Relaxed structures from a DFT study of Sb on Sr's site in SrBi2Ta2O9 (Cmc21)

They can include metastable forms and reference structures, such as a clean host or a free molecule. Learned potentials proposed many of the starting structures, and made any amorphous part.

A periodic cell (Bi36O162SbSr17Ta36, charge +3), relaxed in r2SCAN:
252
Lattice="12.5713 8.3291 0 12.5713 -8.3291 0 0 0 -16.6749" pbc="T T T"
Bi 20.076 1.522 -16.392
Sb 12.18 -6.939 -16.253
Bi 7.519 -1.202 -16.298
Bi 17.605 -1.227 -16.314
Bi 5.014 1.571 -16.338
Bi 7.502 4.301 -16.314
Bi 17.642 4.311 -16.345
O 13.851 -5.839 -15.717
O 23.007 0.344 -15.71
O 10.378 -2.738 -15.522
O 14.639 2.816 -15.463
O 10.474 2.9 -15.542
O 14.195 5.637 -15.453
O 14.594 -2.916 -15.363
O 2.362 -0.009 -15.405
O 14.317 -0.012 -15.435
O 10.8 0.059 -15.373
O 10.925 5.746 -15.39
O 11.018 -5.524 -15.325
O 6.315 -2.707 -15.097
O 18.821 -2.699 -15.111
O 6.239 0.079 -15.082
O 18.86 0.063 -15.105
O 6.288 2.863 -15.119
O 18.857 2.857 -15.13
O 12.512 -7.351 -14.288
O 3.864 1.928 -14.174
O 8.637 4.585 -14.16
O 16.499 4.572 -14.161
O 12.531 -1.589 -14.11
O 16.511 -1.09 -14.118
O 8.593 -1.029 -14.055
O 12.551 3.967 -14.078
Ta 14.666 -1.385 -14.001
Ta 10.444 -1.344 -13.966
Ta 2.102 1.371 -14.014
Sr 12.575 1.401 -13.998
O 21.098 1.739 -14
Ta 10.473 4.18 -14.001
Ta 14.667 4.2 -14.025
Sr 12.551 -4.063 -13.94
Ta 22.883 1.397 -13.869
Sr 12.581 6.868 -13.911
Bi 5.036 -1.549 -13.551
Bi 7.495 -4.29 -13.528
Bi 17.587 -4.3 -13.545
Bi 20.087 -1.564 -13.54
Bi 7.526 1.224 -13.521
Bi 17.615 1.228 -13.534
O 10.47 -2.89 -12.76
O 22.984 -0.152 -12.808
O 10.436 2.701 -12.76
O 14.17 -5.559 -12.739
O 2.057 0.012 -12.691
O 14.664 2.76 -12.706
O 10.882 -5.663 -12.586
O 14.61 -2.791 -12.65
O 10.842 -0.066 -12.585
O 14.271 -0.027 -12.648
O 10.847 5.481 -12.582
O 14.289 5.536 -12.63
O 18.835 -2.852 -12.314
O 6.288 -2.85 -12.325
O 6.251 -0.073 -12.316
O 18.868 -0.076 -12.323
O 6.28 2.699 -12.347
O 18.806 2.713 -12.327
O 16.472 -4.57 -11.381
O 8.623 -4.554 -11.333
O 12.539 -3.926 -11.273
O 21.184 -1.76 -11.292
O 3.941 -1.727 -11.328
O 8.61 1.03 -11.326
O 16.513 1.026 -11.341
O 12.553 1.625 -11.311
O 12.555 7.187 -11.306
Ta 14.643 -4.17 -11.22
Ta 10.458 -4.139 -11.184
Sr 12.574 -1.374 -11.184
Ta 10.457 1.394 -11.205
Ta 14.671 1.388 -11.234
Sr 12.581 4.147 -11.199
Ta 10.458 6.902 -11.182
Ta 14.671 6.92 -11.198
Sr 12.578 -6.954 -11.138
Bi 17.606 -1.201 -10.75
Bi 5.036 1.57 -10.753
Bi 7.535 4.351 -10.751
Bi 7.534 -1.191 -10.745
Bi 20.097 1.585 -10.745
Bi 17.595 4.349 -10.735
O 10.419 -2.658 -9.969
O 23.025 0.127 -10.005
O 10.445 2.893 -9.966
O 14.26 -5.538 -9.877
O 14.682 -2.75 -9.895
O 14.277 0.041 -9.857
O 2.098 0.064 -9.928
O 14.664 2.833 -9.92
O 10.855 -5.467 -9.802
O 10.845 0.087 -9.808
O 10.871 5.633 -9.794
O 14.266 5.599 -9.843
O 6.295 2.882 -9.554
O 6.304 -2.676 -9.547
O 18.841 -2.672 -9.544
O 6.269 0.107 -9.54
O 18.861 0.108 -9.54
O 18.83 2.884 -9.536
O 12.564 -7.171 -8.504
O 12.559 -1.607 -8.52
O 8.613 -0.995 -8.515
O 16.52 -0.989 -8.523
O 3.955 1.782 -8.544
O 21.185 1.771 -8.536
O 12.562 3.925 -8.508
O 8.628 4.575 -8.521
O 16.512 4.551 -8.545
Ta 10.463 -6.924 -8.438
Ta 14.686 -6.921 -8.445
Sr 12.576 -4.144 -8.408
Ta 10.458 -1.364 -8.415
Ta 14.672 -1.358 -8.433
Sr 12.579 1.397 -8.417
Ta 10.47 4.171 -8.425
Ta 14.669 4.178 -8.429
Sr 12.583 6.961 -8.4
Bi 7.556 -4.321 -7.971
Bi 17.606 -4.334 -7.966
Bi 5.035 -1.562 -7.967
Bi 20.127 -1.565 -7.981
Bi 7.535 1.217 -7.97
Bi 17.601 1.215 -7.983
O 10.455 -2.876 -7.187
O 2.114 -0.057 -7.157
O 23.02 -0.114 -7.213
O 10.444 2.684 -7.173
O 14.287 -5.56 -7.094
O 14.659 -2.791 -7.113
O 14.27 -0.013 -7.06
O 14.689 2.732 -7.122
O 14.258 5.517 -7.064
O 10.856 -5.638 -7.008
O 10.865 -0.055 -7.017
O 10.878 5.484 -7.018
O 6.3 -2.882 -6.771
O 18.849 -2.85 -6.766
O 6.275 -0.092 -6.766
O 18.888 -0.057 -6.755
O 6.315 2.711 -6.76
O 18.863 2.679 -6.766
O 8.63 -4.566 -5.756
O 16.538 -4.518 -5.761
O 3.961 -1.808 -5.778
O 21.194 -1.777 -5.759
Sr 12.605 -6.945 -5.669
Ta 14.689 -4.185 -5.665
O 12.56 -3.935 -5.726
Ta 2.124 -1.394 -5.662
Sr 12.579 -1.404 -5.655
O 8.626 1.014 -5.724
O 16.515 1.003 -5.717
Ta 10.469 1.389 -5.651
O 12.566 1.645 -5.705
Ta 10.47 6.925 -5.677
O 12.57 7.192 -5.705
Ta 10.481 -4.185 -5.643
Ta 14.671 1.396 -5.644
Sr 12.584 4.171 -5.621
Bi 20.109 1.572 -5.258
Bi 7.552 -1.192 -5.201
Bi 17.589 -1.192 -5.216
Bi 5.013 1.569 -5.166
Bi 7.529 4.337 -5.229
Bi 17.622 4.35 -5.187
O 10.457 -2.646 -4.439
O 2.183 0.059 -4.397
O 22.979 0.152 -4.448
O 10.447 2.9 -4.387
O 14.288 -5.536 -4.338
O 14.655 -2.751 -4.315
O 14.25 0.023 -4.282
O 14.674 2.836 -4.317
O 14.286 5.597 -4.277
O 10.87 -5.427 -4.151
O 10.878 0.072 -4.235
O 10.856 5.659 -4.228
O 6.315 -2.68 -4.005
O 18.823 -2.697 -3.995
O 6.271 0.095 -3.983
O 18.892 0.069 -3.987
O 18.887 2.843 -3.981
O 6.293 2.895 -3.989
O 12.613 -7.239 -3.08
O 8.621 -0.996 -2.972
O 16.523 -0.997 -3.009
O 3.958 1.82 -3.038
Sr 12.632 -4.137 -2.923
O 12.564 -1.633 -2.893
Ta 10.467 -1.365 -2.912
Ta 14.681 -1.347 -2.902
Ta 23.124 1.315 -2.898
Ta 2.107 1.394 -2.878
Sr 12.576 1.421 -2.85
O 12.561 3.966 -2.938
Ta 10.473 4.19 -2.882
Ta 14.667 4.219 -2.853
O 8.638 4.588 -2.92
O 16.513 4.563 -2.925
Sr 12.603 6.954 -2.882
O 21.332 1.871 -2.774
Bi 17.605 -4.34 -2.47
Bi 20.053 -1.56 -2.482
Bi 17.607 1.238 -2.45
Bi 7.634 -4.379 -2.423
Bi 5.099 -1.573 -2.439
Bi 7.554 1.218 -2.4
O 22.969 -0.241 -1.756
O 10.41 -3.017 -1.727
O 14.267 -5.536 -1.618
O 2.293 -0.073 -1.627
O 10.481 2.693 -1.623
O 14.727 -2.803 -1.523
O 10.82 -0.102 -1.457
O 14.297 -0.012 -1.52
O 14.636 2.766 -1.544
O 14.196 5.591 -1.471
O 10.93 5.526 -1.408
O 6.365 -2.856 -1.186
O 18.819 -2.843 -1.21
O 6.282 -0.074 -1.206
O 18.867 -0.055 -1.222
O 6.274 2.707 -1.216
O 18.863 2.692 -1.229
O 11.257 -6.017 -1.13
O 8.744 -4.722 -0.293
Ta 14.619 -4.182 -0.176
O 12.524 -3.834 -0.234
O 4.022 -1.792 -0.169
O 8.595 1.061 -0.209
O 16.54 1.062 -0.217
O 12.556 1.569 -0.156
O 16.424 -4.65 -0.08
Ta 10.522 -4.101 -0.132
O 21.137 -1.684 -0.081
Ta 2.24 -1.351 -0.103
Ta 22.93 -1.402 -0.146
Sr 12.585 -1.321 -0.09
Ta 10.451 1.383 -0.105
Ta 14.698 1.379 -0.109
Sr 12.58 4.1 -0.082
O 12.627 7.875 -0.139

A periodic cell (Bi36O162SbSr17Ta36, charge +1), relaxed in r2SCAN:
252
Lattice="12.5713 8.3291 0 12.5713 -8.3291 0 0 0 -16.6749" pbc="T T T"
Sb 12.434 -7.285 -16.36
Bi 20.059 1.528 -16.365
Bi 7.567 -1.224 -16.304
Bi 17.581 -1.231 -16.307
Bi 5.08 1.53 -16.35
Bi 7.505 4.318 -16.31
Bi 17.634 4.325 -16.316
O 23.11 0.234 -15.678
O 2.163 0.157 -15.588
O 10.455 -2.698 -15.528
O 14.689 -2.689 -15.533
O 10.466 2.875 -15.535
O 14.683 2.862 -15.523
O 10.839 -5.494 -15.353
O 10.869 0.062 -15.395
O 14.279 0.061 -15.397
O 14.298 5.637 -15.399
O 10.85 5.663 -15.383
O 14.352 -5.471 -15.335
O 6.334 -2.708 -15.103
O 18.811 -2.708 -15.103
O 6.29 0.076 -15.116
O 18.854 0.077 -15.124
O 6.309 2.852 -15.119
O 18.841 2.851 -15.123
O 12.582 -7.276 -14.323
O 12.573 -1.629 -14.091
O 8.626 -1.015 -14.115
O 16.524 -1.017 -14.116
O 12.572 3.954 -14.102
O 8.617 4.541 -14.12
O 16.535 4.539 -14.12
Sr 12.58 -4.149 -14.002
Ta 10.478 -1.386 -14.019
Ta 14.675 -1.388 -14.024
Ta 2.211 1.406 -13.994
Sr 12.577 1.399 -13.987
Ta 22.939 1.415 -13.962
O 4.033 1.699 -14.006
O 21.122 1.675 -14.031
Ta 10.46 4.164 -14.008
Ta 14.692 4.17 -14.014
Sr 12.585 6.862 -13.935
Bi 7.513 -4.318 -13.527
Bi 17.623 -4.328 -13.52
Bi 5.054 -1.555 -13.531
Bi 20.094 -1.562 -13.53
Bi 7.557 1.211 -13.52
Bi 17.596 1.211 -13.527
O 10.469 -2.882 -12.758
O 14.678 -2.877 -12.755
O 2.057 -0.102 -12.777
O 23.078 -0.133 -12.823
O 10.457 2.683 -12.756
O 14.685 2.693 -12.748
O 10.919 -5.663 -12.623
O 14.224 -5.656 -12.625
O 10.871 -0.068 -12.615
O 14.278 -0.063 -12.621
O 10.864 5.47 -12.602
O 14.291 5.48 -12.608
O 6.313 -2.867 -12.332
O 18.836 -2.869 -12.327
O 6.282 -0.091 -12.33
O 18.867 -0.091 -12.334
O 6.329 2.696 -12.323
O 18.823 2.695 -12.328
O 8.647 -4.577 -11.364
O 16.504 -4.575 -11.362
O 3.961 -1.74 -11.353
O 21.192 -1.744 -11.356
O 12.569 -3.928 -11.317
O 8.627 1.005 -11.332
O 16.524 1.008 -11.333
O 12.572 1.627 -11.313
O 12.571 7.16 -11.298
Sr 12.586 -6.973 -11.158
Ta 10.484 -4.165 -11.221
Ta 14.664 -4.179 -11.233
Sr 12.58 -1.394 -11.215
Ta 10.478 1.367 -11.229
Ta 14.675 1.367 -11.233
Sr 12.58 4.146 -11.196
Ta 10.472 6.914 -11.225
Ta 14.683 6.92 -11.226
Bi 5.044 1.562 -10.756
Bi 20.105 1.563 -10.755
Bi 7.553 -1.207 -10.733
Bi 17.596 -1.208 -10.738
Bi 7.541 4.337 -10.736
Bi 17.606 4.337 -10.735
O 10.444 -2.698 -9.97
O 14.691 -2.709 -9.968
O 2.119 0.092 -9.987
O 23.027 0.11 -10.015
O 14.683 2.85 -9.96
O 10.463 2.858 -9.967
O 10.885 -5.493 -9.841
O 14.268 -5.501 -9.842
O 14.27 0.049 -9.843
O 10.879 0.053 -9.837
O 10.853 5.619 -9.831
O 14.291 5.611 -9.838
O 6.305 2.872 -9.551
O 18.844 2.873 -9.553
O 6.307 -2.681 -9.549
O 18.843 -2.68 -9.549
O 6.279 0.098 -9.548
O 18.868 0.098 -9.55
O 8.632 -1.001 -8.55
O 16.518 -1.007 -8.554
O 3.957 1.77 -8.559
O 21.195 1.77 -8.564
O 16.53 4.537 -8.551
O 12.574 -7.195 -8.529
Ta 10.471 -6.932 -8.458
O 12.572 -1.638 -8.533
Ta 2.111 1.399 -8.453
O 12.573 3.93 -8.531
O 8.621 4.542 -8.545
Sr 12.58 -4.161 -8.417
Ta 10.478 -1.376 -8.443
Ta 14.671 -1.378 -8.446
Sr 12.581 1.403 -8.431
Ta 10.469 4.171 -8.442
Ta 14.681 4.173 -8.444
Sr 12.579 6.938 -8.417
Bi 7.552 -4.348 -7.963
Bi 17.597 -4.348 -7.964
Bi 5.037 -1.563 -7.958
Bi 20.112 -1.564 -7.961
Bi 7.535 1.221 -7.963
Bi 17.609 1.219 -7.966
O 10.457 -2.861 -7.187
O 14.687 -2.857 -7.184
O 2.128 -0.095 -7.204
O 23.023 -0.107 -7.222
O 10.453 2.687 -7.182
O 14.69 2.696 -7.175
O 10.869 -5.617 -7.065
O 14.279 -5.611 -7.066
O 10.882 -0.057 -7.053
O 14.27 -0.053 -7.058
O 10.875 5.483 -7.051
O 14.28 5.491 -7.057
O 6.309 -2.876 -6.768
O 18.837 -2.874 -6.769
O 6.284 -0.101 -6.772
O 18.862 -0.1 -6.773
O 6.302 2.69 -6.766
O 18.846 2.686 -6.77
O 8.627 -4.565 -5.771
O 16.524 -4.558 -5.772
O 12.572 -3.927 -5.752
O 3.958 -1.782 -5.77
O 21.194 -1.78 -5.774
O 8.631 0.998 -5.757
O 16.519 1.004 -5.754
O 12.576 7.18 -5.752
Sr 12.577 -6.952 -5.653
Ta 10.478 -4.186 -5.665
Ta 14.672 -4.187 -5.662
Ta 2.112 -1.388 -5.668
Ta 10.48 1.367 -5.671
Ta 14.669 1.375 -5.662
O 12.572 1.647 -5.741
Ta 10.47 6.937 -5.673
Sr 12.58 -1.409 -5.641
Sr 12.582 4.172 -5.648
Bi 7.558 -1.203 -5.204
Bi 17.582 -1.201 -5.212
Bi 5.005 1.571 -5.155
Bi 20.139 1.569 -5.168
Bi 7.522 4.328 -5.207
Bi 17.619 4.331 -5.203
O 10.451 -2.69 -4.409
O 14.694 -2.691 -4.407
O 2.134 0.093 -4.428
O 23.018 0.101 -4.444
O 10.454 2.869 -4.397
O 14.682 2.864 -4.383
O 10.876 -5.493 -4.28
O 14.275 -5.497 -4.285
O 10.887 0.062 -4.276
O 14.26 0.058 -4.28
O 10.876 5.627 -4.264
O 14.273 5.62 -4.27
O 6.318 -2.689 -4.002
O 18.828 -2.68 -4.008
O 6.274 0.074 -3.982
O 18.872 0.071 -3.984
O 6.296 2.866 -3.985
O 18.853 2.864 -3.99
O 12.579 -7.191 -3.032
O 12.573 -1.643 -2.962
O 8.632 -0.987 -2.991
O 16.517 -0.986 -2.994
O 3.941 1.767 -3.01
O 21.207 1.754 -3.01
O 8.633 4.573 -2.972
O 16.516 4.567 -2.97
Ta 10.498 -6.937 -2.877
Ta 14.646 -6.935 -2.863
Ta 10.479 -1.382 -2.89
Ta 14.67 -1.386 -2.886
Sr 12.579 1.409 -2.867
O 12.568 3.955 -2.945
Ta 10.468 4.171 -2.913
Ta 14.675 4.192 -2.89
Sr 12.581 6.962 -2.873
Sr 12.576 -4.178 -2.848
Bi 5.085 -1.56 -2.46
Bi 20.047 -1.554 -2.483
Bi 17.568 -4.351 -2.393
Bi 7.569 -4.348 -2.406
Bi 7.566 1.21 -2.422
Bi 17.573 1.21 -2.427
O 2.156 -0.13 -1.667
O 23.023 -0.136 -1.677
O 10.457 -2.852 -1.616
O 14.692 -2.842 -1.611
O 10.464 2.715 -1.62
O 14.676 2.724 -1.609
O 10.837 -5.599 -1.52
O 14.313 -5.581 -1.53
O 10.881 -0.046 -1.506
O 14.266 -0.04 -1.51
O 10.891 5.522 -1.46
O 14.249 5.533 -1.468
O 6.329 -2.863 -1.222
O 18.824 -2.857 -1.222
O 6.284 -0.072 -1.212
O 18.856 -0.072 -1.221
O 6.305 2.685 -1.212
O 18.84 2.684 -1.221
O 8.628 -4.558 -0.225
O 16.523 -4.552 -0.236
O 12.575 -3.92 -0.17
O 8.628 1.011 -0.225
O 16.52 1.013 -0.233
O 12.572 1.632 -0.183
Ta 10.483 -4.199 -0.117
Ta 14.659 -4.212 -0.11
O 4.025 -1.736 -0.147
O 21.126 -1.697 -0.105
Ta 22.944 -1.451 -0.146
Ta 2.207 -1.403 -0.117
Sr 12.578 -1.403 -0.095
Ta 10.478 1.375 -0.119
Ta 14.672 1.374 -0.119
Sr 12.583 4.135 -0.079
O 12.584 7.354 -0.05

A periodic cell (Bi36O162SbSr17Ta36, charge +2, atomic moments summing to 0.8 μB), relaxed in r2SCAN:
252
Lattice="12.5713 8.3291 0 12.5713 -8.3291 0 0 0 -16.6749" pbc="T T T"
Bi 20.073 1.537 -16.372
Sb 12.256 -7.022 -16.321
Bi 7.544 -1.212 -16.294
Bi 17.601 -1.225 -16.301
Bi 5.053 1.551 -16.329
Bi 7.517 4.317 -16.299
Bi 17.628 4.321 -16.319
O 23.044 0.306 -15.719
O 14.091 -5.648 -15.496
O 10.433 -2.748 -15.508
O 2.325 0.036 -15.462
O 14.672 2.833 -15.494
O 10.472 2.877 -15.532
O 11.022 -5.552 -15.379
O 14.648 -2.808 -15.44
O 10.845 0.044 -15.385
O 14.301 0.019 -15.411
O 14.235 5.62 -15.431
O 10.9 5.696 -15.387
O 6.316 -2.699 -15.098
O 18.828 -2.699 -15.097
O 6.27 0.083 -15.094
O 18.864 0.077 -15.108
O 6.307 2.863 -15.11
O 18.851 2.858 -15.119
O 12.553 -7.332 -14.32
O 12.561 -1.61 -14.089
O 8.618 -1.027 -14.09
O 16.525 -1.043 -14.109
O 3.959 1.836 -14.087
O 12.567 3.944 -14.087
O 8.638 4.565 -14.135
O 16.515 4.562 -14.138
Sr 12.59 -4.104 -13.968
Ta 10.468 -1.371 -13.986
Ta 14.68 -1.382 -14
Ta 2.164 1.393 -14.011
Sr 12.58 1.391 -13.986
O 21.14 1.741 -14.041
Ta 10.477 4.173 -14.003
Ta 14.679 4.181 -14.016
Ta 22.933 1.398 -13.915
Sr 12.598 6.872 -13.937
Bi 7.508 -4.305 -13.523
Bi 17.615 -4.311 -13.523
Bi 5.04 -1.554 -13.532
Bi 20.101 -1.561 -13.526
Bi 7.545 1.218 -13.511
Bi 17.61 1.217 -13.525
O 10.476 -2.886 -12.752
O 23.027 -0.144 -12.825
O 10.452 2.692 -12.751
O 14.212 -5.605 -12.675
O 14.661 -2.837 -12.7
O 2.054 -0.038 -12.721
O 14.681 2.718 -12.728
O 10.914 -5.66 -12.621
O 10.86 -0.069 -12.6
O 14.277 -0.049 -12.626
O 10.87 5.476 -12.595
O 14.289 5.506 -12.62
O 6.296 -2.86 -12.323
O 18.847 -2.859 -12.313
O 6.27 -0.085 -12.32
O 18.873 -0.085 -12.323
O 6.312 2.697 -12.327
O 18.823 2.7 -12.325
O 8.646 -4.569 -11.354
O 16.5 -4.569 -11.357
O 12.562 -3.93 -11.294
O 21.199 -1.758 -11.327
O 3.949 -1.742 -11.341
O 8.623 1.013 -11.325
O 16.523 1.011 -11.331
O 12.568 1.623 -11.308
O 12.565 7.176 -11.3
Ta 10.479 -4.157 -11.202
Ta 14.663 -4.178 -11.222
Sr 12.583 -1.389 -11.193
Ta 10.471 1.379 -11.214
Ta 14.678 1.378 -11.226
Sr 12.586 4.144 -11.196
Ta 10.476 6.903 -11.201
Ta 14.675 6.923 -11.212
Sr 12.598 -6.962 -11.148
Bi 7.543 -1.204 -10.732
Bi 17.606 -1.207 -10.735
Bi 5.041 1.567 -10.745
Bi 20.105 1.57 -10.741
Bi 7.545 4.341 -10.734
Bi 17.599 4.338 -10.729
O 10.439 -2.688 -9.963
O 23.031 0.111 -10.009
O 10.46 2.867 -9.959
O 14.271 -5.521 -9.85
O 14.686 -2.725 -9.933
O 2.112 0.072 -9.947
O 14.68 2.846 -9.944
O 10.878 -5.491 -9.826
O 14.277 0.046 -9.841
O 10.868 0.061 -9.822
O 10.869 5.617 -9.814
O 14.277 5.603 -9.838
O 6.304 -2.681 -9.543
O 18.847 -2.68 -9.537
O 6.275 0.099 -9.537
O 18.87 0.099 -9.536
O 6.305 2.873 -9.542
O 18.841 2.876 -9.539
O 12.573 -7.187 -8.515
O 12.569 -1.628 -8.518
O 8.625 -1.005 -8.534
O 16.523 -1.003 -8.535
O 3.96 1.771 -8.546
O 21.196 1.769 -8.549
O 12.571 3.921 -8.516
O 16.522 4.544 -8.543
O 8.629 4.554 -8.533
Ta 10.471 -6.934 -8.446
Sr 12.581 -4.158 -8.409
Ta 10.471 -1.373 -8.427
Ta 14.675 -1.372 -8.434
Ta 2.117 1.399 -8.44
Sr 12.582 1.394 -8.418
Ta 10.473 4.168 -8.428
Ta 14.675 4.174 -8.433
Sr 12.585 6.947 -8.404
Bi 7.551 -4.339 -7.958
Bi 17.606 -4.339 -7.956
Bi 5.035 -1.565 -7.958
Bi 20.12 -1.562 -7.959
Bi 7.537 1.216 -7.957
Bi 17.606 1.214 -7.959
O 10.459 -2.874 -7.184
O 14.678 -2.839 -7.152
O 2.124 -0.082 -7.173
O 23.023 -0.118 -7.219
O 10.452 2.682 -7.171
O 14.688 2.704 -7.151
O 14.283 -5.597 -7.067
O 14.272 5.499 -7.054
O 10.865 -5.634 -7.031
O 10.874 -0.062 -7.032
O 14.273 -0.044 -7.05
O 10.88 5.48 -7.033
O 6.302 -2.88 -6.762
O 18.846 -2.866 -6.756
O 6.277 -0.097 -6.761
O 18.879 -0.084 -6.753
O 6.308 2.692 -6.752
O 18.858 2.676 -6.755
O 8.628 -4.566 -5.756
O 16.533 -4.544 -5.759
O 3.96 -1.795 -5.762
O 21.197 -1.785 -5.76
Ta 10.478 -4.187 -5.653
Ta 14.683 -4.189 -5.658
O 12.569 -3.939 -5.731
Ta 2.117 -1.396 -5.658
O 8.63 1.002 -5.74
O 16.521 1.003 -5.738
Ta 10.475 1.378 -5.659
O 12.57 1.636 -5.718
Ta 10.473 6.928 -5.669
O 12.574 7.183 -5.726
Sr 12.59 -6.95 -5.647
Sr 12.584 -1.41 -5.642
Ta 14.674 1.382 -5.646
Sr 12.585 4.165 -5.63
Bi 7.548 -1.208 -5.192
Bi 17.595 -1.203 -5.198
Bi 5.016 1.568 -5.158
Bi 20.124 1.573 -5.19
Bi 7.534 4.336 -5.198
Bi 17.61 4.34 -5.186
O 10.455 -2.668 -4.428
O 14.679 -2.719 -4.366
O 2.151 0.07 -4.401
O 23.002 0.125 -4.45
O 14.682 2.849 -4.353
O 10.449 2.875 -4.388
O 14.285 -5.516 -4.294
O 14.262 0.038 -4.271
O 14.276 5.603 -4.269
O 10.865 -5.457 -4.201
O 10.881 0.061 -4.25
O 10.87 5.636 -4.243
O 6.313 -2.692 -3.991
O 18.831 -2.689 -3.988
O 6.276 0.087 -3.977
O 18.882 0.074 -3.975
O 6.296 2.877 -3.971
O 18.859 2.859 -3.977
O 12.589 -7.219 -3.048
O 8.627 -1.005 -2.974
O 16.524 -1.002 -2.987
O 3.945 1.792 -2.998
Ta 14.66 -6.94 -2.861
Sr 12.604 -4.172 -2.871
O 12.569 -1.647 -2.926
Ta 10.475 -1.374 -2.907
Ta 14.68 -1.376 -2.886
Sr 12.581 1.404 -2.852
Ta 23.081 1.352 -2.885
O 21.25 1.811 -2.907
O 12.564 3.94 -2.943
Ta 10.478 4.174 -2.89
Ta 14.668 4.204 -2.863
O 8.641 4.576 -2.942
O 16.512 4.566 -2.944
Sr 12.596 6.96 -2.867
Bi 20.062 -1.556 -2.458
Bi 7.575 -4.352 -2.419
Bi 17.591 -4.349 -2.411
Bi 5.072 -1.569 -2.426
Bi 7.552 1.211 -2.405
Bi 17.59 1.217 -2.424
O 10.424 -2.97 -1.692
O 22.986 -0.212 -1.733
O 14.709 -2.845 -1.575
O 2.215 -0.115 -1.64
O 10.472 2.688 -1.621
O 14.664 2.728 -1.581
O 14.264 -5.587 -1.54
O 10.85 -0.096 -1.472
O 14.283 -0.042 -1.505
O 14.211 5.545 -1.467
O 10.924 5.508 -1.429
O 11.023 -5.841 -1.302
O 6.339 -2.866 -1.201
O 18.83 -2.856 -1.203
O 6.279 -0.078 -1.198
O 18.864 -0.07 -1.211
O 6.297 2.69 -1.203
O 18.846 2.686 -1.22
O 8.69 -4.641 -0.236
O 16.482 -4.597 -0.157
O 12.551 -3.87 -0.216
O 4.009 -1.79 -0.191
Ta 22.961 -1.427 -0.151
O 8.615 1.023 -0.202
O 16.534 1.023 -0.219
O 12.57 1.591 -0.168
Ta 14.645 -4.203 -0.134
Ta 10.507 -4.14 -0.142
O 21.15 -1.699 -0.098
Ta 2.206 -1.372 -0.102
Sr 12.595 -1.366 -0.081
Ta 10.465 1.371 -0.105
Ta 14.689 1.371 -0.109
Sr 12.587 4.105 -0.076
O 12.592 7.57 -0.076

A periodic cell (Bi16O72SbSr7Ta16, charge +3), relaxed in r2SCAN:
112
Lattice="0 0 -11.1166 0 11.1055 -5.5583 12.5713 -2.7764 0" pbc="T T T"
O 10.218 8.468 -15.566
O 1.643 8.455 -15.427
O 6.332 8.39 -15.112
O 8.645 4.552 -14.151
Ta 10.484 4.207 -14.062
O 0.003 6.719 -14.087
Ta 2.099 6.987 -14.063
O 3.931 7.345 -14.145
Sr 0.002 9.681 -13.933
Bi 5.016 3.97 -13.552
Bi 7.523 6.754 -13.556
Bi 5.062 9.549 -13.58
O 10.454 2.606 -12.813
O 2.126 5.384 -12.81
O 10.549 8.239 -12.784
O 10.845 5.461 -12.604
O 1.727 8.24 -12.603
O 1.383 2.385 -12.355
O 6.317 2.715 -12.314
O 6.244 5.483 -12.315
O 6.319 8.261 -12.338
O 8.725 0.912 -11.371
O 3.843 3.672 -11.361
O 0.001 4.468 -11.361
O 8.611 6.595 -11.361
O 3.964 9.379 -11.363
Ta 2.069 4.236 -11.25
O 12.57 7.132 -11.256
Ta 10.505 1.459 -11.25
Ta 10.447 6.906 -11.217
Sr 0.002 7.001 -11.172
Ta 2.126 9.683 -11.218
Sb 12.567 -1.141 -10.936
Bi 7.529 -1.232 -10.797
Bi 5.056 1.549 -10.798
Bi 7.5 4.332 -10.783
Bi 5.055 7.133 -10.791
O 2.352 0.133 -10
O 10.398 8.443 -10.01
O 11.122 -0.03 -9.915
O 1.447 2.741 -9.919
O 10.452 2.794 -9.916
O 2.126 5.568 -9.914
O 10.81 5.602 -9.824
O 1.762 8.377 -9.827
O 6.285 0.091 -9.556
O 6.282 2.886 -9.556
O 6.257 5.653 -9.568
O 6.326 8.416 -9.563
O -0.001 1.009 -8.911
O 8.643 -0.914 -8.531
O 3.929 1.854 -8.534
O 8.632 4.532 -8.469
O 0.004 6.75 -8.546
O 3.943 7.325 -8.478
Ta 10.424 -1.395 -8.442
Ta 2.146 1.381 -8.442
Ta 10.468 4.214 -8.37
Sr 0.002 4.254 -8.368
Ta 2.108 6.992 -8.371
Sr 0.001 9.702 -8.428
Bi 7.522 1.258 -7.996
Bi 5.016 4.02 -7.978
Bi 7.514 6.765 -8.027
Bi 5.08 9.557 -8.025
O 10.297 8.089 -7.312
O 2.015 -0.087 -7.222
O 10.512 2.692 -7.165
O 2.075 5.47 -7.162
O 10.941 -0.085 -7.089
O 1.631 2.694 -7.093
O 10.948 5.525 -6.993
O 1.629 8.302 -6.993
O 6.276 -0.075 -6.779
O 6.261 2.681 -6.768
O 6.262 5.469 -6.774
O 6.332 8.256 -6.788
O 8.647 0.981 -5.795
O 3.918 3.732 -5.794
O 0.003 10.785 -5.773
Ta 10.485 1.348 -5.651
O 0.003 4.362 -5.713
O 8.551 6.546 -5.714
Ta 10.321 6.992 -5.676
O 4.028 9.343 -5.725
Ta 2.253 9.772 -5.677
Sr 0.001 1.352 -5.597
Ta 2.084 4.125 -5.648
Sr 0.003 6.877 -5.632
Bi 7.534 -1.187 -5.251
Bi 5.02 1.555 -5.219
Bi 7.505 4.291 -5.213
Bi 5.081 7.077 -5.225
O 2.165 0.111 -4.449
O 10.476 2.865 -4.425
O 2.106 5.641 -4.422
O 10.934 5.681 -4.308
O 10.866 0.074 -4.208
O 1.706 2.851 -4.203
O 6.284 0.079 -3.991
O 6.27 2.847 -3.995
O 6.253 5.605 -3.997
O 12.569 -1.729 -3.086
Ta 10.502 -1.458 -2.888
O 8.711 -0.897 -2.866
Ta 2.065 1.319 -2.886
O 3.866 1.856 -2.879
Sr 0.001 4.185 -2.887
Bi 7.566 1.204 -2.445
O 2.268 -0.238 -1.754
O 11.188 -0.393 -1.236
O 6.283 -0.066 -1.222
